Relaxed structures: Ga2O3

In Ga2O3, one Ga atom in 12 (4-fold site) was replaced by Ca or Zr. All runs used one cell of 30 atoms, in which the atoms and the lattice relaxed.

Ca substituting for Ga (4-fold site) in Ga2O3 (C2/m), 1 in 12, spin-polarized, relaxed in r2SCAN:
30
Lattice="-1.4354 -3.0571 5.746 -4.7414 -1.5549 -5.7242 6.1887 -4.6279 -0.0558" pbc="T T T"
Ga -0.814 -4.604 -4.691
Ca -3.893 -1.531 -4.018
O -1.214 -3.037 -3.523
O -3.548 -4.628 -2.378
O 2.563 -6.162 -1.982
Ga -0.634 -6.18 -1.693
Ga -0.693 -3.067 -1.733
O 0.318 -7.759 -1.426
O 0.297 -4.604 -1.407
O 0.306 -1.533 -1.407
Ga -3.888 -3.17 -1.106
Ga 2.209 -4.622 -0.959
O -2.011 -6.199 -0.437
O 4.145 -4.605 -0.372
O -2.003 -3.069 -0.386
O -3.941 -4.643 0.115
O 2.059 -3.078 0.351
O 2.048 -6.093 0.507
Ga -2.188 -4.615 0.981
Ga 3.9 -6.183 1.057
O -0.404 -7.51 1.342
O -0.33 -4.616 1.385
O -0.434 -1.683 1.362
Ga 0.665 -3.101 1.597
Ga 0.674 -6.107 1.736
O 3.705 -4.604 2.229
O -2.679 -3.141 2.258
O 1.112 -6.163 3.519
Ga -2.193 -3.088 4.055
Ga 0.855 -4.577 4.571

Ca substituting for Ga (4-fold site) in Ga2O3 (C2/m), 1 in 12, spin-polarized, relaxed in PBEsol:
30
Lattice="-1.4292 -3.0695 5.7463 -4.7575 -1.5532 -5.7294 6.1969 -4.6363 -0.0415" pbc="T T T"
Ga -0.822 -4.61 -4.684
Ca -3.923 -1.533 -4.022
O -1.231 -3.04 -3.52
O -3.55 -4.63 -2.37
O 2.583 -6.168 -1.983
Ga -0.641 -6.191 -1.691
Ga -0.695 -3.071 -1.731
O 0.316 -7.769 -1.419
O 0.298 -4.613 -1.408
O 0.306 -1.533 -1.405
Ga -3.899 -3.159 -1.093
Ga 2.215 -4.628 -0.955
O -2.017 -6.207 -0.426
O 4.151 -4.613 -0.356
O -2.006 -3.077 -0.38
O -3.956 -4.65 0.123
O 2.062 -3.085 0.354
O 2.05 -6.129 0.498
Ga -2.192 -4.629 0.983
Ga 3.911 -6.201 1.065
O -0.404 -7.538 1.355
O -0.324 -4.629 1.384
O -0.428 -1.68 1.361
Ga 0.664 -3.106 1.608
Ga 0.673 -6.13 1.74
O 3.692 -4.619 2.236
O -2.684 -3.15 2.256
O 1.131 -6.178 3.526
Ga -2.186 -3.096 4.052
Ga 0.864 -4.587 4.577

Ca substituting for Ga (4-fold site) in Ga2O3 (C2/m), 1 in 12, spin-polarized, relaxed in r2SCAN+D3(BJ)-ATM:
30
Lattice="-1.4343 -3.0513 5.7398 -4.7259 -1.5489 -5.7133 6.1732 -4.6174 -0.0576" pbc="T T T"
Ga -0.812 -4.594 -4.681
Ca -3.863 -1.524 -4.005
O -1.215 -3.028 -3.518
O -3.528 -4.614 -2.37
O 2.571 -6.144 -1.978
Ga -0.635 -6.165 -1.691
Ga -0.694 -3.058 -1.731
O 0.318 -7.739 -1.423
O 0.296 -4.592 -1.41
O 0.307 -1.528 -1.408
Ga -3.88 -3.156 -1.098
Ga 2.203 -4.609 -0.96
O -2.002 -6.185 -0.429
O 4.136 -4.593 -0.368
O -1.994 -3.059 -0.378
O -3.931 -4.632 0.114
O 2.05 -3.07 0.346
O 2.039 -6.089 0.498
Ga -2.182 -4.605 0.981
Ga 3.89 -6.17 1.053
O -0.403 -7.499 1.348
O -0.327 -4.605 1.384
O -0.431 -1.671 1.369
Ga 0.664 -3.091 1.597
Ga 0.674 -6.095 1.735
O 3.676 -4.596 2.226
O -2.68 -3.136 2.257
O 1.116 -6.151 3.514
Ga -2.193 -3.081 4.052
Ga 0.851 -4.568 4.564

Ca substituting for Ga (4-fold site) in Ga2O3 (C2/m), 1 in 12, spin-polarized, relaxed in HSE12:
30
Lattice="-1.4439 -3.0458 5.7151 -4.779 -1.5444 -5.6932 6.2392 -4.6116 -0.0525" pbc="T T T"
Ga -0.923 -4.605 -4.693
Ca -3.887 -1.529 -3.996
O -1.152 -3.058 -3.517
O -3.622 -4.623 -2.375
O 2.55 -6.164 -1.976
Ga -0.635 -6.165 -1.667
Ga -0.68 -3.06 -1.71
O 0.31 -4.599 -1.429
O 0.309 -1.528 -1.426
O 0.287 -7.73 -1.239
Ga -3.901 -3.172 -1.113
Ga 2.222 -4.638 -0.968
O -2.043 -6.204 -0.44
O 4.149 -4.566 -0.371
O -2.009 -3.078 -0.394
O -3.943 -4.631 0.124
O 2.028 -3.073 0.342
O 2.109 -6.065 0.524
Ga -2.194 -4.597 0.976
Ga 3.981 -6.158 1.063
O -0.392 -7.429 1.279
O -0.322 -4.596 1.335
O -0.431 -1.619 1.372
Ga 0.608 -3.048 1.575
Ga 0.766 -5.989 1.727
O 3.764 -4.57 2.226
O -2.657 -3.124 2.261
O 1.081 -6.154 3.493
Ga -2.201 -3.078 4.063
Ga 0.835 -4.562 4.548

Zr substituting for Ga (4-fold site) in Ga2O3 (C2/m), 1 in 12, relaxed in r2SCAN:
30
Lattice="-1.4259 -3.097 5.752 -4.7542 -1.5439 -5.7244 6.1767 -4.6363 -0.0211" pbc="T T T"
Ga -0.847 -4.592 -4.667
Zr 2.048 -6.18 -4.064
O -1.198 -3.06 -3.496
O 2.552 -6.174 -2.177
O -3.59 -4.642 -2.236
Ga -0.694 -6.187 -1.653
Ga -0.702 -3.083 -1.694
O 0.302 -7.75 -1.391
O 0.299 -4.627 -1.397
O 0.294 -1.531 -1.4
Ga 2.215 -4.606 -0.998
Ga -3.945 -3.123 -1.041
O -2.067 -6.183 -0.352
O 4.143 -4.64 -0.371
O -2.065 -3.093 -0.366
O -4.1 -4.645 0.329
O 2.045 -6.165 0.382
O 2.054 -3.105 0.373
Ga 3.907 -6.22 1.035
Ga -2.195 -4.648 1.059
O -0.329 -7.595 1.388
O -0.306 -4.646 1.409
O -0.328 -1.682 1.383
Ga 0.742 -6.116 1.728
Ga 0.732 -3.169 1.702
O 3.803 -4.64 2.217
O -2.63 -3.122 2.228
O 1.155 -6.197 3.522
Ga -2.156 -3.096 4.023
Ga 0.81 -4.643 4.623

Zr substituting for Ga (4-fold site) in Ga2O3 (C2/m), 1 in 12, relaxed in PBEsol:
30
Lattice="-1.4214 -3.1024 5.7497 -4.7716 -1.5473 -5.7305 6.189 -4.6442 -0.0131" pbc="T T T"
Ga -0.858 -4.603 -4.669
Zr 2.045 -6.193 -4.061
O -1.215 -3.067 -3.498
O 2.564 -6.185 -2.182
O -3.59 -4.65 -2.236
Ga -0.696 -6.198 -1.656
Ga -0.703 -3.089 -1.697
O 0.301 -7.763 -1.389
O 0.3 -4.636 -1.402
O 0.292 -1.533 -1.398
Ga 2.219 -4.615 -1.001
Ga -3.955 -3.127 -1.045
O 4.147 -4.647 -0.362
O -2.069 -3.1 -0.364
O -2.072 -6.194 -0.35
O -4.112 -4.655 0.327
O 2.047 -6.18 0.374
O 2.056 -3.105 0.369
Ga 3.914 -6.229 1.039
Ga -2.199 -4.655 1.058
O -0.327 -7.618 1.392
O -0.304 -4.655 1.41
O -0.326 -1.679 1.387
Ga 0.743 -6.131 1.729
Ga 0.735 -3.172 1.708
O 3.801 -4.649 2.22
O -2.644 -3.125 2.223
O 1.177 -6.207 3.522
Ga -2.152 -3.1 4.019
Ga 0.817 -4.652 4.626

Zr substituting for Ga (4-fold site) in Ga2O3 (C2/m), 1 in 12, relaxed in r2SCAN+D3(BJ)-ATM:
30
Lattice="-1.424 -3.0896 5.7439 -4.7406 -1.5412 -5.7151 6.1614 -4.6265 -0.0234" pbc="T T T"
Ga -0.844 -4.583 -4.66
Zr 2.049 -6.167 -4.059
O -1.203 -3.053 -3.491
O 2.554 -6.16 -2.174
O -3.573 -4.631 -2.232
Ga -0.695 -6.174 -1.651
Ga -0.702 -3.077 -1.694
O 0.302 -7.734 -1.392
O 0.3 -4.617 -1.398
O 0.294 -1.528 -1.4
Ga 2.211 -4.597 -0.998
Ga -3.934 -3.116 -1.04
O 4.135 -4.629 -0.368
O -2.058 -3.087 -0.363
O -2.061 -6.17 -0.349
O -4.09 -4.636 0.325
O 2.039 -6.152 0.376
O 2.047 -3.097 0.368
Ga 3.896 -6.205 1.033
Ga -2.191 -4.637 1.056
O -0.328 -7.579 1.386
O -0.307 -4.636 1.409
O -0.328 -1.678 1.385
Ga 0.742 -6.102 1.726
Ga 0.733 -3.163 1.7
O 3.783 -4.63 2.213
O -2.634 -3.115 2.225
O 1.159 -6.184 3.516
Ga -2.154 -3.089 4.016
Ga 0.808 -4.633 4.615
